Crystal record: Ti2Al3Co3 (R-3m)

This crystal was derived from TiAl3 (Pm-3m) by making a 2 + 2 superlattice of Al and Pt (111) planes, then replacing Pt by Co.

How was it computed?
Our DFT code relaxed the cell in r2SCAN, with our DFT code's soft PAW datasets, plane waves to 500 eV, Gaussian smearing of 0.1 eV. That geometry also served for AM05 (VASP). A copy was also relaxed with PBEsol (our DFT code) and the machine-learned potential PET-OMat-S.

Computing times, on virtual CPUs of a shared AMD EPYC server
Method | k-points | One run
r2SCAN (our DFT code) | 7×7×7 | 1.8 min on 1 CPU
PBEsol (our DFT code) | 7×7×7 | 66 s on 1 CPU
AM05 (VASP) | 7×7×7 | not given
r2SCAN (our DFT code, second run) | 7×7×7 | 73 s on 1 CPU
PET-OMat-S | n/a | under 1 s on 1 CPU
One run is the wall time to compute the 16-atom cell from scratch, at fixed geometry with those k-points, plus any analysis of its bands, orbitals and charges, which differs between methods.

The properties listed below are for a state with no moment on Co. The density of states is a broadened average over interpolated bands, and can be 20% or more from the value at the Fermi level itself. A review of the runs doubts the density of states, as the average over energy may be far from the value at the Fermi level itself, and can even change the other way.

Where are the atoms?
data_Ti2Al3Co3
_symmetry_space_group_name_H-M 'R-3m'
_symmetry_Int_Tables_number 166
_cell_length_a 5.366
_cell_length_b 5.366
_cell_length_c 25.284
_cell_angle_alpha 90
_cell_angle_beta 90
_cell_angle_gamma 120
loop_
_atom_site_label
_atom_site_fract_x
_atom_site_fract_y
_atom_site_fract_z
Co1 0.016 0.508 0.1258
Al1 0.3379 0.169 0.0478
Ti1 0 0 0.1369
Ti2 0 0 0.3794

What is known of its stability?
At 0 K, PBEsol finds no imaginary vibration at the zone centre.

What does the calculation predict?
Property | r2SCAN | PBEsol | PET-OMat-S | AM05
Formation energy (eV/atom) | −0.271 | −0.356 | −0.338 | n/a
Volume per atom (Å³) | 13.13 | 13.01 | 13.41 | n/a
Bulk modulus (GPa) | 159 | 156 | 139 | n/a
Density of states within 0.4 eV of E_F (states/eV per atom) | 0.62 | 0.75 | n/a | 0.76
Shear modulus (GPa) | 97 | 92 | 77 | n/a
Debye temperature from elasticity (K) | 583 | 568 | 523 | n/a
Highest phonon at Γ (cm⁻¹) | n/a | 430 | 407 | n/a

It has no band gap in r2SCAN, and the states at the Fermi level are mainly Co d and Ti d. The force field EAM disagrees on the shear modulus, giving 43 GPa.